Computed properties of La4AuZn2Al (C2/m)

La4AuZn2Al was modelled from La4AgZn2Al (R-3m) by rearranging the Al and Ag atoms into a pattern of space group C2/m, then replacing Ag by Au.

Our DFT code relaxed the cell in r2SCAN, with our DFT code's soft PAW datasets, plane waves to 500 eV, Gaussian smearing of 0.1 eV. That geometry also served for the hybrid HSE06 (our DFT code). A copy was also relaxed with PBEsol (our DFT code) and the machine-learned potential PET-OMAD-S.

Computing times, on virtual CPUs of a shared AMD EPYC server
Method | k-points | One run
r2SCAN (our DFT code) | 4×4×4 | 1.9 min on 4 CPUs
r2SCAN (VASP) | 4×4×4 | not given
PBEsol (our DFT code) | 4×4×4 | 1.9 min on 4 CPUs
r2SCAN+SOC (our DFT code) | 4×4×4 | 2.2 min on 8 CPUs
HSE06 (our DFT code) | 4×4×4 | 2.3 min on 16 CPUs
PET-OMAD-S | n/a | under 1 s on 1 CPU
One run is the wall time to compute the 24-atom cell from scratch, at fixed geometry with those k-points, plus any analysis of its bands, orbitals and charges, which differs between methods.

HSE06 tends to make a metal's bands too wide and its moments too large, so a GGA is often nearer to measurement. The density of states is a broadened average over interpolated bands, and can be 20% or more from the value at the Fermi level itself. A review of the runs doubts the formation energy and volume per atom from PET-OMAD-S, as this method may have relaxed the cell to another structure than the given one.

data_La4AuZn2Al
_symmetry_space_group_name_H-M 'C2/m'
_symmetry_Int_Tables_number 12
_cell_length_a 9.226
_cell_length_b 16.068
_cell_length_c 9.217
_cell_angle_alpha 90
_cell_angle_beta 109
_cell_angle_gamma 90
loop_
_atom_site_label
_atom_site_fract_x
_atom_site_fract_y
_atom_site_fract_z
Al1 0 0.1659 0.5
Au1 0 0.5 0.5
Zn1 0.2258 0 0.7446
Zn2 0.2415 0.1687 0.2575
Au2 0 0.3332 0
Al2 0 0 0
La1 0.1335 0 0.3779
La2 0.121 0.3346 0.3712
La3 0.3714 0.3325 0.1209
La4 0.3764 0 0.1249

At 0 K, PET-OMAD-S finds a vibration that is very soft or unstable.

Property | Method and value
Formation energy (eV/atom) | r2SCAN gives −0.469, PBEsol gives −0.404, PET-OMAD-S gives −0.493
Volume per atom (Å³) | r2SCAN gives 26.92, PBEsol gives 25.64, PET-OMAD-S gives 25.39
Density of states within 0.4 eV of E_F (states/eV per atom) | r2SCAN gives 0.82, HSE06 gives 0.70, PBEsol gives 0.87

It has no band gap in r2SCAN. It has none in HSE06 either.